Monoclinic K3Na3Sb2O8 from first principles

This crystal was built from K3SbO4 (P2/c) by replacing 50% of the K by Na in an ordered pattern.

Method
We optimised the atoms and lattice with plane-wave PBEsol in VASP, keeping the symmetry. We then ran the hybrid HSE06@PBE (GPAW) on the result. For comparison we relaxed it with the machine-learned potential MACE-MPA-0+D3(BJ).

Computing times, on virtual CPUs of a shared server
Method | k-points | One run
PBEsol (VASP) | 4×3×5 | not given
r2SCAN (VASP) | 4×3×5 | not given
HSE06@PBE (GPAW) | 2×2×3 | 3.9 min on 4 CPUs
MACE-MPA-0+D3(BJ) | n/a | under 1 s on 1 CPU
One run is the wall time to compute the 16-atom cell from scratch, at fixed geometry with those k-points, plus any analysis of its bands, orbitals and charges, which differs between methods.

Structure
The crystal is monoclinic (P2). Its primitive cell in POSCAR format:
K3Na3Sb2O8
1.0
6.1814 0 0.031
0 7.2098 0
-1.6682 0 5.3096
O Na K Sb
8 3 3 2
Direct
0.6707 0.9252 0.984
0.3293 0.9252 0.516
0.2825 0.3186 0.5597
0.7175 0.3186 0.9403
0.7203 0.7132 0.4327
0.2797 0.7132 0.0673
0.3139 0.1084 0.0055
0.6861 0.1084 0.4945
0 0.2993 0.75
0.5 0.3876 0.25
0 0.8625 0.75
0 0.5688 0.25
0.5 0.6192 0.75
0 0.1036 0.25
0.5 0.1327 0.75
0.5 0.8957 0.25

Properties
Property | PBEsol | HSE06@PBE | MACE-MPA-0+D3(BJ)
Band gap (eV) | 2.03 | 3.75 | n/a
Formation energy (eV/atom) | −1.644 | n/a | −1.807
Volume per atom (Å³) | 14.81 | n/a | 14.81
Bulk modulus (GPa) | n/a | n/a | 60

In PBEsol the gap is indirect; the valence edge is mainly O p; the conduction edge is mainly O p, Sb s and O s.

Stability
At 0 K, MACE-MPA-0+D3(BJ) finds no imaginary vibration in a supercell of 64 atoms. Its PBEsol energy of mixing from K3SbO4 and Na3SbO4 in the P2/c structure is +38 meV/atom.